Relaxed structures: Ti2MoZr6N3

A uniaxial stress strained Ti2MoZr6N3 along [010]. Positive strain is tensile. Indices refer to the conventional cell of the ordered crystal (C2/m). The atoms and the rest of the lattice relaxed, so that the only stress is the imposed one.

Ti2MoZr6N3 (C2/m), relaxed in SOGGA11 (VASP):
{"group": "C2/m", "cell": {"a": 5.256, "b": 10.123, "c": 7.728, "beta": 97.62}, "sites": [["Mo", "2b", 0, 0.5, 0], ["N", "2d", 0, 0.5, 0.5], ["N", "4i", 0.163, 0, 0.8322], ["Ti", "4i", 0.1605, 0, 0.3347], ["Zr", "4g", 0, 0.1498, 0], ["Zr", "8j", 0.1566, 0.3511, 0.328]]}

Ti2MoZr6N3 (C2/m), relaxed in r2SCAN+rVV10 (our DFT code):
{"group": "C2/m", "cell": {"a": 5.225, "b": 10.031, "c": 7.739, "beta": 98.11}, "sites": [["Mo", "2b", 0, 0.5, 0], ["N", "2d", 0, 0.5, 0.5], ["N", "4i", 0.1588, 0, 0.8304], ["Ti", "4i", 0.1622, 0, 0.3351], ["Zr", "4g", 0, 0.1539, 0], ["Zr", "8j", 0.1582, 0.3473, 0.3288]]}

Ti2MoZr6N3 (C2/m), relaxed in HSE06 (our DFT code):
{"group": "C2/m", "cell": {"a": 5.213, "b": 10.042, "c": 7.739, "beta": 98.63}, "sites": [["Mo", "2b", 0, 0.5, 0], ["N", "2d", 0, 0.5, 0.5], ["N", "4i", 0.1583, 0, 0.8304], ["Ti", "4i", 0.1591, 0, 0.3368], ["Zr", "4g", 0, 0.1526, 0], ["Zr", "8j", 0.1549, 0.3486, 0.3256]]}

Ti2MoZr6N3 (C2/m), -1% uniaxial strain along [010], relaxed in r2SCAN (our DFT code):
{"group": "C2/m", "cell": {"a": 5.249, "b": 9.978, "c": 7.775, "beta": 98.25}, "sites": [["Mo", "2c", 0, 0, 0.5], ["N", "2a", 0, 0, 0], ["N", "4i", 0.159, 0.5, 0.3304], ["Ti", "4i", 0.1619, 0.5, 0.8351], ["Zr", "4h", 0, 0.3461, 0.5], ["Zr", "8j", 0.1579, 0.1527, 0.8287]]}

Ti2MoZr6N3 (C2/m), -1% uniaxial strain along [010], relaxed in PBEsol (our DFT code):
{"group": "C2/m", "cell": {"a": 5.209, "b": 9.855, "c": 7.696, "beta": 97.73}, "sites": [["Mo", "2b", 0, 0.5, 0], ["N", "2d", 0, 0.5, 0.5], ["N", "4i", 0.1602, 0, 0.8304], ["Ti", "4i", 0.164, 0, 0.3337], ["Zr", "4g", 0, 0.1543, 0], ["Zr", "8j", 0.16, 0.3468, 0.3305]]}

Ti2MoZr6N3 (C2/m), -1% uniaxial strain along [010], relaxed in r2SCAN+rVV10 (our DFT code):
{"group": "C2/m", "cell": {"a": 5.239, "b": 9.931, "c": 7.761, "beta": 98.12}, "sites": [["Mo", "2c", 0, 0, 0.5], ["N", "2a", 0, 0, 0], ["N", "4i", 0.1588, 0.5, 0.3303], ["Ti", "4i", 0.1625, 0.5, 0.8348], ["Zr", "4h", 0, 0.3456, 0.5], ["Zr", "8j", 0.1587, 0.1531, 0.8293]]}

Ti2MoZr6N3 (C2/m), -1% uniaxial strain along [010], relaxed in HSE06 (our DFT code):
{"group": "C2/m", "cell": {"a": 5.226, "b": 9.943, "c": 7.761, "beta": 98.68}, "sites": [["Mo", "2b", 0, 0.5, 0], ["N", "2d", 0, 0.5, 0.5], ["N", "4i", 0.1584, 0, 0.8302], ["Ti", "4i", 0.1593, 0, 0.3366], ["Zr", "4g", 0, 0.153, 0], ["Zr", "8j", 0.1553, 0.3482, 0.3263]]}

Ti2MoZr6N3 (C2/m), -2% uniaxial strain along [010], relaxed in r2SCAN (our DFT code):
{"group": "C2/m", "cell": {"a": 5.264, "b": 9.877, "c": 7.798, "beta": 98.27}, "sites": [["Mo", "2c", 0, 0, 0.5], ["N", "2a", 0, 0, 0], ["N", "4i", 0.159, 0.5, 0.3302], ["Ti", "4i", 0.1623, 0.5, 0.8348], ["Zr", "4h", 0, 0.3456, 0.5], ["Zr", "8j", 0.1585, 0.153, 0.8293]]}

Ti2MoZr6N3 (C2/m), -2% uniaxial strain along [010], relaxed in PBEsol (our DFT code):
{"group": "C2/m", "cell": {"a": 5.225, "b": 9.756, "c": 7.72, "beta": 97.78}, "sites": [["Mo", "2c", 0, 0, 0.5], ["N", "2a", 0, 0, 0], ["N", "4i", 0.1602, 0.5, 0.3304], ["Ti", "4i", 0.1643, 0.5, 0.8335], ["Zr", "4h", 0, 0.3451, 0.5], ["Zr", "8j", 0.1605, 0.1537, 0.8309]]}

Ti2MoZr6N3 (C2/m), -2% uniaxial strain along [010], relaxed in r2SCAN+rVV10 (our DFT code):
{"group": "C2/m", "cell": {"a": 5.254, "b": 9.83, "c": 7.784, "beta": 98.13}, "sites": [["Mo", "2b", 0, 0.5, 0], ["N", "2d", 0, 0.5, 0.5], ["N", "4i", 0.1588, 0, 0.8302], ["Ti", "4i", 0.1628, 0, 0.3345], ["Zr", "4g", 0, 0.1549, 0], ["Zr", "8j", 0.1593, 0.3465, 0.3299]]}

Ti2MoZr6N3 (C2/m), -2% uniaxial strain along [010], relaxed in HSE06 (our DFT code):
{"group": "C2/m", "cell": {"a": 5.242, "b": 9.843, "c": 7.782, "beta": 98.72}, "sites": [["Mo", "2c", 0, 0, 0.5], ["N", "2a", 0, 0, 0], ["N", "4i", 0.1585, 0.5, 0.3299], ["Ti", "4i", 0.1598, 0.5, 0.8362], ["Zr", "4h", 0, 0.3467, 0.5], ["Zr", "8j", 0.1559, 0.1521, 0.8272]]}

Ti2MoZr6N3 (C2/m), -3% uniaxial strain along [010], relaxed in r2SCAN (our DFT code):
{"group": "C2/m", "cell": {"a": 5.279, "b": 9.776, "c": 7.821, "beta": 98.3}, "sites": [["Mo", "2c", 0, 0, 0.5], ["N", "2a", 0, 0, 0], ["N", "4i", 0.159, 0.5, 0.3301], ["Ti", "4i", 0.1626, 0.5, 0.8345], ["Zr", "4h", 0, 0.3451, 0.5], ["Zr", "8j", 0.159, 0.1534, 0.8298]]}

Ti2MoZr6N3 (C2/m), -3% uniaxial strain along [010], relaxed in PBEsol (our DFT code):
{"group": "C2/m", "cell": {"a": 5.242, "b": 9.656, "c": 7.745, "beta": 97.83}, "sites": [["Mo", "2b", 0, 0.5, 0], ["N", "2d", 0, 0.5, 0.5], ["N", "4i", 0.1603, 0, 0.8304], ["Ti", "4i", 0.1645, 0, 0.3332], ["Zr", "4g", 0, 0.1555, 0], ["Zr", "8j", 0.1609, 0.3459, 0.3312]]}

Ti2MoZr6N3 (C2/m), -3% uniaxial strain along [010], relaxed in SOGGA11 (VASP):
{"group": "C2/m", "cell": {"a": 5.297, "b": 9.818, "c": 7.792, "beta": 97.56}, "sites": [["Mo", "2b", 0, 0.5, 0], ["N", "2d", 0, 0.5, 0.5], ["N", "4i", 0.1635, 0, 0.8321], ["Ti", "4i", 0.1615, 0, 0.3336], ["Zr", "4g", 0, 0.1518, 0], ["Zr", "8j", 0.1584, 0.3494, 0.3296]]}

Ti2MoZr6N3 (C2/m), -3% uniaxial strain along [010], relaxed in r2SCAN+rVV10 (our DFT code):
{"group": "C2/m", "cell": {"a": 5.269, "b": 9.73, "c": 7.806, "beta": 98.13}, "sites": [["Mo", "2c", 0, 0, 0.5], ["N", "2a", 0, 0, 0], ["N", "4i", 0.1588, 0.5, 0.3301], ["Ti", "4i", 0.1632, 0.5, 0.8342], ["Zr", "4h", 0, 0.3446, 0.5], ["Zr", "8j", 0.1598, 0.1539, 0.8304]]}

Ti2MoZr6N3 (C2/m), -3% uniaxial strain along [010], relaxed in HSE06 (our DFT code):
{"group": "C2/m", "cell": {"a": 5.258, "b": 9.742, "c": 7.801, "beta": 98.75}, "sites": [["Mo", "2c", 0, 0, 0.5], ["N", "2a", 0, 0, 0], ["N", "4i", 0.1585, 0.5, 0.3297], ["Ti", "4i", 0.1602, 0.5, 0.8359], ["Zr", "4h", 0, 0.3462, 0.5], ["Zr", "8j", 0.1565, 0.1526, 0.828]]}

Ti2MoZr6N3 (C2/m), -3% uniaxial strain along [010], other dimensions held, relaxed in r2SCAN (our DFT code):
{"group": "C2/m", "cell": {"a": 5.235, "b": 9.776, "c": 7.751, "beta": 98.21}, "sites": [["Mo", "2b", 0, 0.5, 0], ["N", "2d", 0, 0.5, 0.5], ["N", "4i", 0.1588, 0, 0.8301], ["Ti", "4i", 0.1631, 0, 0.3344], ["Zr", "4g", 0, 0.1553, 0], ["Zr", "8j", 0.1595, 0.3461, 0.33]]}

Ti2MoZr6N3 (C2/m), -3% uniaxial strain along [010], other dimensions held, relaxed in PBEsol (our DFT code):
{"group": "C2/m", "cell": {"a": 5.194, "b": 9.656, "c": 7.671, "beta": 97.68}, "sites": [["Mo", "2b", 0, 0.5, 0], ["N", "2d", 0, 0.5, 0.5], ["N", "4i", 0.16, 0, 0.8302], ["Ti", "4i", 0.1651, 0, 0.3332], ["Zr", "4g", 0, 0.156, 0], ["Zr", "8j", 0.1614, 0.3453, 0.3315]]}

Ti2MoZr6N3 (C2/m), -3% uniaxial strain along [010], other dimensions held, relaxed in r2SCAN+rVV10 (our DFT code):
{"group": "C2/m", "cell": {"a": 5.225, "b": 9.73, "c": 7.739, "beta": 98.1}, "sites": [["Mo", "2b", 0, 0.5, 0], ["N", "2d", 0, 0.5, 0.5], ["N", "4i", 0.1587, 0, 0.8301], ["Ti", "4i", 0.1635, 0, 0.3343], ["Zr", "4g", 0, 0.1559, 0], ["Zr", "8j", 0.1601, 0.3456, 0.3305]]}

Ti2MoZr6N3 (C2/m), -3% uniaxial strain along [010], other dimensions held, relaxed in HSE06 (our DFT code):
{"group": "C2/m", "cell": {"a": 5.214, "b": 9.742, "c": 7.739, "beta": 98.64}, "sites": [["Mo", "2b", 0, 0.5, 0], ["N", "2d", 0, 0.5, 0.5], ["N", "4i", 0.1585, 0, 0.8297], ["Ti", "4i", 0.1607, 0, 0.3359], ["Zr", "4g", 0, 0.1543, 0], ["Zr", "8j", 0.157, 0.3469, 0.3281]]}
